Relaxed structures: AgBi2O3F

Films of AgBi2O3F with (010) faces were cut to different thicknesses. Each has the bulk's composition, and bare surfaces. Indices refer to the conventional cell of the ordered crystal (P21/m). The in-plane lattice was held at the bulk's, and all atoms relaxed.

AgBi2O3F (P21/m), relaxed in r2SCAN+D4:
{"group": "P2_1/m", "cell": {"a": 7.648, "b": 3.544, "c": 8.509, "beta": 100.84}, "sites": [["Ag", "2e", 0.0576, 0.75, 0.3772], ["Bi", "2e", 0.1939, 0.75, 0.9853], ["Bi", "2e", 0.4181, 0.25, 0.6745], ["F", "2e", 0.4816, 0.25, 0.1297], ["O", "2e", 0.0834, 0.25, 0.1171], ["O", "2e", 0.1942, 0.25, 0.7894], ["O", "2e", 0.3114, 0.75, 0.5306]]}

The (010) surface of AgBi2O3F (P21/m), 3.5 Å film, relaxed in HSE06:
14
Lattice="8.787 0.0527 0 -1.4632 7.6058 0 0 0 14.7735" pbc="T T F"
O 0.647 0.659 6.429
Bi 4.899 3.06 6.429
O 3.596 5.005 6.725
Ag 4.183 7.005 6.737
O 6.313 1.383 6.822
Bi -0.822 6.216 6.891
F 0.94 3.537 7.361
F 6.384 4.122 7.412
Bi 8.146 1.442 7.882
Ag 3.141 0.653 8.036
O 3.728 2.654 8.049
O 1.011 6.275 7.951
Bi 2.425 4.598 8.345
O 6.677 6.999 8.344

The (010) surface of AgBi2O3F (P21/m), 3.5 Å film, relaxed in PBEsol:
14
Lattice="8.4989 -0.0005 0 -1.4608 7.4985 0 0 0 14.7735" pbc="T T F"
Bi 4.586 2.905 6.299
O 0.757 0.745 6.539
O 6.071 1.287 6.649
O 3.334 4.866 6.624
Ag 3.921 6.841 6.668
Bi -0.762 6.142 6.864
F 6.223 4.04 6.96
F 0.815 3.458 7.813
Bi 7.8 1.356 7.91
Ag 3.117 0.657 8.105
O 3.704 2.632 8.149
O 0.967 6.211 8.124
O 6.281 6.753 8.235
Bi 2.452 4.593 8.475

The (010) surface of AgBi2O3F (P21/m), 3.5 Å film, relaxed in r2SCAN:
14
Lattice="8.5873 0.0204 0 -1.4576 7.5555 0 0 0 14.7735" pbc="T T F"
Bi 4.796 3.045 6.401
O 0.74 0.707 6.518
O 3.484 4.968 6.733
O 6.216 1.392 6.813
Bi -0.864 6.167 6.807
Ag 4.06 6.968 6.81
F 0.85 3.488 7.332
F 6.28 4.088 7.442
Ag 3.069 0.608 7.963
Bi 7.993 1.409 7.966
O 3.646 2.608 8.041
O 0.913 6.183 7.961
O 6.389 6.869 8.255
Bi 2.333 4.531 8.372

The (010) surface of AgBi2O3F (P21/m), 3.5 Å film, relaxed in r2SCAN+D4:
14
Lattice="8.5116 0.0104 0 -1.4534 7.5108 0 0 0 14.7735" pbc="T T F"
Bi 4.7 2.991 6.356
O 0.761 0.733 6.558
O 6.152 1.366 6.749
O 3.403 4.912 6.693
Ag 3.995 6.905 6.744
Bi -0.824 6.139 6.801
F 6.227 4.059 7.301
F 0.832 3.462 7.473
Ag 3.063 0.616 8.029
Bi 7.882 1.382 7.973
O 0.906 6.155 8.025
O 3.656 2.609 8.08
O 6.297 6.788 8.215
Bi 2.359 4.53 8.417

The (010) surface of AgBi2O3F (P21/m), 5.3 Å film, relaxed in HSE06:
21
Lattice="8.787 0.0527 0 -1.4632 7.6058 0 0 0 16.5471" pbc="T T F"
F 6.902 4.327 5.782
Bi 5.397 2.957 6.407
Bi -0.552 6.492 6.608
O 1.103 0.878 6.707
O 6.683 1.301 6.796
O 3.874 4.911 6.759
Ag 4.442 6.939 6.78
Ag 3.326 0.532 8.274
Bi 8.377 1.627 8.274
O 4.14 2.515 8.274
F 6.361 3.739 8.274
Bi 2.695 4.215 8.274
O 0.825 6.154 8.274
O 6.912 6.885 8.274
O 1.103 0.878 9.84
O 6.683 1.301 9.751
O 3.874 4.911 9.788
Ag 4.442 6.939 9.767
Bi -0.552 6.492 9.939
Bi 5.397 2.957 10.14
F 6.902 4.327 10.765

The (010) surface of AgBi2O3F (P21/m), 5.3 Å film, relaxed in PBEsol:
21
Lattice="8.4989 -0.0005 0 -1.4608 7.4985 0 0 0 16.5471" pbc="T T F"
F 6.591 4.362 5.76
Bi 5.145 2.894 6.408
Bi -0.54 6.388 6.578
O 1.168 0.896 6.702
O 3.623 4.795 6.746
O 6.475 1.216 6.767
Ag 4.214 6.79 6.832
Ag 3.382 0.387 8.274
Bi 8.137 1.574 8.274
O 3.974 2.413 8.274
F 6.193 3.671 8.274
Bi 2.414 4.089 8.274
O 0.858 5.967 8.274
O 6.642 6.723 8.274
Ag 4.214 6.79 9.715
O 1.168 0.896 9.845
O 6.475 1.216 9.78
O 3.623 4.795 9.801
Bi -0.54 6.388 9.97
Bi 5.145 2.894 10.139
F 6.591 4.362 10.787

The (010) surface of AgBi2O3F (P21/m), 5.3 Å film, relaxed in r2SCAN:
21
Lattice="8.5873 0.0204 0 -1.4576 7.5555 0 0 0 16.5471" pbc="T T F"
F 6.661 4.374 5.79
Bi 5.211 2.919 6.404
Bi -0.536 6.445 6.587
O 1.166 0.888 6.72
O 6.552 1.266 6.785
O 3.692 4.843 6.761
Ag 4.302 6.859 6.829
Ag 3.396 0.413 8.274
Bi 8.219 1.624 8.274
O 4.028 2.454 8.274
F 6.223 3.71 8.274
Bi 2.488 4.131 8.274
O 0.847 6.033 8.274
O 6.734 6.805 8.274
Ag 4.302 6.859 9.718
O 1.166 0.888 9.827
O 6.552 1.266 9.762
O 3.692 4.843 9.786
Bi -0.536 6.445 9.96
Bi 5.211 2.919 10.143
F 6.661 4.374 10.757

The (010) surface of AgBi2O3F (P21/m), 5.3 Å film, relaxed in r2SCAN+D4:
21
Lattice="8.5116 0.0104 0 -1.4534 7.5108 0 0 0 16.5471" pbc="T T F"
F 6.582 4.365 5.785
Bi 5.147 2.894 6.401
Bi -0.533 6.411 6.583
O 1.184 0.897 6.725
O 6.502 1.251 6.782
O 3.63 4.795 6.76
Ag 4.26 6.802 6.826
Ag 3.39 0.384 8.274
Bi 8.153 1.622 8.274
O 3.992 2.426 8.274
F 6.169 3.692 8.274
Bi 2.427 4.079 8.274
O 0.836 5.971 8.274
O 6.67 6.761 8.274
Ag 4.26 6.802 9.721
O 1.184 0.897 9.822
O 6.502 1.251 9.765
O 3.63 4.795 9.787
Bi -0.533 6.411 9.965
Bi 5.147 2.894 10.146
F 6.582 4.365 10.762

The (010) surface of AgBi2O3F (P21/m), 7.1 Å film, relaxed in HSE06:
28
Lattice="8.787 0.0527 0 -1.4632 7.6058 0 0 0 18.3206" pbc="T T F"
O 0.91 0.48 6.435
Bi 4.883 2.648 6.478
O 6.365 1.063 6.712
F 0.601 3.531 6.717
Bi -0.772 6.04 6.681
O 3.569 4.652 6.91
Ag 4.22 6.658 6.87
F 6.411 3.862 7.202
Bi 8.27 1.324 7.762
O 0.878 6.004 8.012
Bi 2.07 4.215 8.24
O 6.725 6.786 8.192
Ag 3.209 0.334 8.31
O 4.123 2.255 8.35
O 3.201 5.404 9.971
Ag 4.114 7.325 10.011
O 0.598 0.872 10.128
Bi 5.254 3.443 10.08
O 6.446 1.654 10.309
Bi -0.947 6.335 10.559
F 0.912 3.796 11.118
O 3.755 3.007 11.411
Ag 3.104 1.001 11.45
Bi 8.096 1.618 11.64
F 6.723 4.128 11.604
O 0.959 6.595 11.608
Bi 2.441 5.011 11.843
O 6.414 7.178 11.886

The (010) surface of AgBi2O3F (P21/m), 7.1 Å film, relaxed in PBEsol:
28
Lattice="8.4989 -0.0005 0 -1.4608 7.4985 0 0 0 18.3206" pbc="T T F"
Bi 4.681 2.64 6.474
O 1.1 0.561 6.641
F 0.492 3.618 6.614
O 6.164 1.07 6.738
Bi -0.774 5.998 6.705
O 3.409 4.62 6.937
Ag 3.991 6.616 7.004
F 6.221 3.856 7.256
Bi 8.043 1.357 7.89
O 0.728 5.883 8.219
O 6.376 6.674 8.222
Bi 1.935 4.053 8.285
Ag 3.104 0.317 8.39
O 3.917 2.278 8.38
O 3.121 5.22 9.94
Ag 3.934 7.181 9.931
Bi 5.103 3.445 10.035
O 0.662 0.824 10.099
O 6.31 1.615 10.102
Bi -1.005 6.141 10.43
F 0.817 3.642 11.064
Ag 3.047 0.882 11.317
O 3.629 2.878 11.384
Bi 7.812 1.5 11.616
O 0.874 6.428 11.583
F 6.546 3.88 11.707
O 5.938 6.937 11.68
Bi 2.357 4.858 11.847

The (010) surface of AgBi2O3F (P21/m), 7.1 Å film, relaxed in r2SCAN:
28
Lattice="8.5873 0.0204 0 -1.4576 7.5555 0 0 0 18.3206" pbc="T T F"
Bi 4.767 2.684 6.473
O 1.086 0.586 6.623
F 0.52 3.635 6.604
O 6.261 1.117 6.734
Bi -0.76 6.08 6.672
O 3.46 4.66 6.945
Ag 4.089 6.676 7.002
F 6.288 3.919 7.232
Bi 8.126 1.392 7.866
O 0.771 5.938 8.138
O 6.483 6.771 8.18
Bi 1.963 4.118 8.256
Ag 3.142 0.338 8.369
O 4.03 2.293 8.371
O 3.1 5.282 9.95
Ag 3.988 7.238 9.951
O 0.647 0.804 10.141
Bi 5.167 3.458 10.065
O 6.358 1.638 10.183
Bi -0.997 6.184 10.455
F 0.842 3.657 11.089
Ag 3.041 0.9 11.319
O 3.67 2.916 11.375
Bi 7.89 1.496 11.649
O 0.869 6.459 11.587
F 6.61 3.941 11.716
O 6.044 6.99 11.698
Bi 2.363 4.892 11.847

The (010) surface of AgBi2O3F (P21/m), 7.1 Å film, relaxed in r2SCAN+D4:
28
Lattice="8.5116 0.0104 0 -1.4534 7.5108 0 0 0 18.3206" pbc="T T F"
Bi 4.711 2.686 6.472
F 0.489 3.64 6.58
O 1.112 0.611 6.663
O 6.211 1.129 6.729
Bi -0.764 6.063 6.671
O 3.405 4.639 6.946
Ag 4.032 6.651 7.003
F 6.226 3.921 7.246
Bi 8.054 1.402 7.888
O 0.733 5.895 8.166
O 6.397 6.738 8.176
Bi 1.922 4.075 8.262
Ag 3.104 0.343 8.388
O 3.996 2.297 8.379
O 3.062 5.224 9.942
Ag 3.954 7.178 9.932
O 0.661 0.783 10.144
Bi 5.136 3.446 10.059
O 6.325 1.626 10.155
Bi -0.995 6.119 10.433
F 0.832 3.6 11.074
Ag 3.026 0.87 11.318
O 3.653 2.882 11.375
Bi 7.822 1.458 11.65
O 0.847 6.392 11.591
F 6.569 3.881 11.741
O 5.946 6.91 11.657
Bi 2.347 4.835 11.849

The (010) surface of AgBi2O3F (P21/m), 8.9 Å film, relaxed in HSE06:
35
Lattice="8.787 0.0527 0 -1.4632 7.6058 0 0 0 20.0942" pbc="T T F"
F 1.105 4.977 6.087
Bi 4.968 2.892 6.612
Bi -0.694 6.379 6.585
O 1.196 0.764 6.836
O 6.355 1.328 6.865
Ag 4.204 6.935 7.05
O 3.73 4.905 7.237
F 6.518 4.03 7.441
O 6.6 6.937 8.117
Bi 8.275 1.456 8.187
Bi 1.975 4.38 8.179
O 0.538 6.079 8.355
Ag 3.016 0.517 8.498
O 4.167 2.405 8.511
O 0.691 0.601 10.047
O 6.547 1.28 10.047
Bi 5.47 3.061 10.047
F -0.186 3.575 10.047
O 2.785 5.164 10.047
Bi -1.095 6.104 10.047
Ag 3.902 7.023 10.047
Ag 3.016 0.517 11.596
O 4.167 2.405 11.584
O 0.538 6.079 11.739
Bi 8.275 1.456 11.907
Bi 1.975 4.38 11.916
O 6.6 6.937 11.977
F 6.518 4.03 12.653
O 3.73 4.905 12.857
Ag 4.204 6.935 13.044
O 6.355 1.328 13.229
O 1.196 0.764 13.258
Bi 4.968 2.892 13.482
Bi -0.694 6.379 13.509
F 1.105 4.977 14.007

The (010) surface of AgBi2O3F (P21/m), 8.9 Å film, relaxed in PBEsol:
35
Lattice="8.4989 -0.0005 0 -1.4608 7.4985 0 0 0 20.0942" pbc="T T F"
F 0.88 4.667 6.124
Bi 4.754 2.857 6.585
Bi -0.73 6.291 6.579
O 1.252 0.785 6.858
O 6.152 1.282 6.865
Ag 3.979 6.839 7.136
O 3.567 4.815 7.16
F 6.337 3.977 7.472
O 6.288 6.803 8.13
Bi 8.03 1.463 8.201
Bi 1.86 4.201 8.199
O 0.525 5.977 8.372
Ag 3.024 0.423 8.531
O 3.925 2.389 8.506
O 0.721 0.631 10.047
O 6.324 1.286 10.047
Bi 5.227 3.11 10.047
F -0.175 3.548 10.047
O 2.821 4.961 10.047
Bi -1.14 6.017 10.047
Ag 3.756 6.902 10.047
Ag 3.024 0.423 11.563
O 3.925 2.389 11.588
O 0.525 5.977 11.722
Bi 8.03 1.463 11.893
Bi 1.86 4.201 11.896
O 6.288 6.803 11.964
F 6.337 3.977 12.623
O 3.567 4.815 12.934
Ag 3.979 6.839 12.959
O 1.252 0.785 13.237
O 6.152 1.282 13.23
Bi 4.754 2.857 13.509
Bi -0.73 6.291 13.516
F 0.88 4.667 13.971

The (010) surface of AgBi2O3F (P21/m), 8.9 Å film, relaxed in r2SCAN:
35
Lattice="8.5873 0.0204 0 -1.4576 7.5555 0 0 0 20.0942" pbc="T T F"
F 1.031 4.883 6.078
Bi 4.817 2.892 6.596
Bi -0.724 6.332 6.562
O 1.239 0.759 6.838
O 6.215 1.321 6.868
Ag 4.041 6.902 7.127
O 3.639 4.856 7.246
F 6.395 4.011 7.464
O 6.379 6.884 8.116
Bi 8.108 1.464 8.187
Bi 1.879 4.265 8.187
O 0.493 5.997 8.362
Ag 3.02 0.426 8.533
O 4.014 2.387 8.507
O 0.722 0.603 10.047
O 6.408 1.293 10.047
Bi 5.307 3.092 10.047
F -0.172 3.573 10.047
O 2.748 5.031 10.047
Bi -1.147 6.055 10.047
Ag 3.806 6.946 10.047
Ag 3.02 0.426 11.561
O 4.014 2.387 11.587
O 0.493 5.997 11.732
Bi 8.108 1.464 11.907
Bi 1.879 4.265 11.907
O 6.379 6.884 11.978
F 6.395 4.011 12.63
O 3.639 4.856 12.849
Ag 4.041 6.902 12.967
O 6.215 1.321 13.226
O 1.239 0.759 13.256
Bi 4.817 2.892 13.499
Bi -0.724 6.332 13.532
F 1.031 4.883 14.016

The (010) surface of AgBi2O3F (P21/m), 8.9 Å film, relaxed in r2SCAN+D4:
35
Lattice="8.5116 0.0104 0 -1.4534 7.5108 0 0 0 20.0942" pbc="T T F"
F 0.991 4.812 6.082
Bi 4.767 2.881 6.59
Bi -0.734 6.29 6.564
O 1.24 0.759 6.84
O 6.17 1.317 6.858
Ag 3.986 6.866 7.124
O 3.598 4.823 7.244
F 6.346 3.993 7.474
O 6.305 6.839 8.124
Bi 8.04 1.463 8.189
Bi 1.849 4.211 8.192
O 0.483 5.947 8.362
O 3.972 2.375 8.503
Ag 3.001 0.411 8.551
O 0.736 0.604 10.047
O 6.351 1.293 10.047
Bi 5.248 3.096 10.047
F -0.171 3.556 10.047
O 2.74 4.966 10.047
Bi -1.156 6.019 10.047
Ag 3.787 6.886 10.047
Ag 3.001 0.411 11.544
O 3.972 2.375 11.591
O 0.483 5.947 11.732
Bi 8.04 1.463 11.906
Bi 1.849 4.211 11.902
O 6.305 6.839 11.97
F 6.346 3.993 12.62
O 3.598 4.823 12.85
Ag 3.986 6.866 12.971
O 6.17 1.317 13.236
O 1.24 0.759 13.254
Bi 4.767 2.881 13.505
Bi -0.734 6.29 13.531
F 0.991 4.812 14.012
